Computed properties of TiRuAuSn (I-4m2)

This crystal was modelled from TiRuIrSn (I-4m2) by replacing Ir by Au.

Method
We optimised the atoms and lattice with plane-wave PBEsol in our DFT code, keeping the symmetry. For comparison we relaxed it with the machine-learned potential PET-OMAD-S.

Computing times, on virtual CPUs of a shared AMD EPYC server
Method | k-points | One run
PBEsol (our DFT code) | 12×12×12 | 40 s on 1 CPU
OFR2 (VASP) | 12×12×12 | not given
LAK (VASP) | 12×12×12 | not given
HSE06 (our DFT code) | 11×11×11 | 41 s on 8 CPUs
PET-OMAD-S | n/a | under 1 s on 1 CPU
One run is the wall time to compute the 4-atom cell from scratch, at fixed geometry with those k-points, plus any analysis of its bands, orbitals and charges, which differs between methods.

The plasma energy is the unscreened one, from the bands' slopes on the Fermi surface, which was sampled on a fine grid of its own, and not on the k-mesh. It is not the plasmon's energy, which is shifted by transitions between bands. Among metals that have been measured, Drude fits to optical data mostly come within 10% of such values for simple and noble metals. They are up to about 40% lower for transition metals and their compounds, and lower still for strongly correlated ones. The mean over directions is a root mean square. Spin-orbit coupling can matter with Au: in tests on metals with 5d elements, it lowered the plasma energy by 5% typically and 17% at most. The product ρλ of resistivity and mean free path follows from the Fermi surface alone, which was sampled on a fine grid of its own, and not on the k-mesh. It assumes one mean free path λ for all electrons, and gives neither ρ nor λ by itself. The smaller it is, the less resistivity a thin film's or wire's surfaces add. As a guide to real films it is rough: among metals that have been measured, fits to resistivity against thickness match it for some, and are larger for most, at times tenfold. The mean over directions is a harmonic one, and can be far from the value in any one direction: here the values in the basal plane and along c differ by a factor of up to 1.6. Spin-orbit coupling can matter with Au: in tests on W and Pt, it raised ρλ by 10 to 25%.

Properties
Property | Method and value
Formation energy (eV/atom) | PBEsol gives −0.296, PET-OMAD-S gives −0.311
Volume per atom (Å³) | PBEsol gives 16.25, PET-OMAD-S gives 16.20
Drude plasma energy (mean over directions), in eV | PBEsol gives 3.38
Resistivity times mean free path, ρλ (mean over directions), in 10⁻¹⁶ Ω m² | PBEsol gives 12.7

It has no band gap in PBEsol, and the states at the Fermi level are mainly Ti d and Ru d. It has none in HSE06 either.

Stability
At 0 K, PBEsol finds an imaginary vibration in a supercell of 500 atoms, which may only come from too few k-points, though PBEsol in the program VASP finds no imaginary vibration at the zone centre.

Structure
The crystal is tetragonal (I-4m2). Its primitive cell in POSCAR format:
TiRuAuSn
1.0
-2.0287 2.0287 3.9475
2.0287 -2.0287 3.9475
2.0287 2.0287 -3.9475
Ti Ru Sn Au
1 1 1 1
Direct
0 0 0
0.25 0.75 0.5
0.5 0.5 0
0.75 0.25 0.5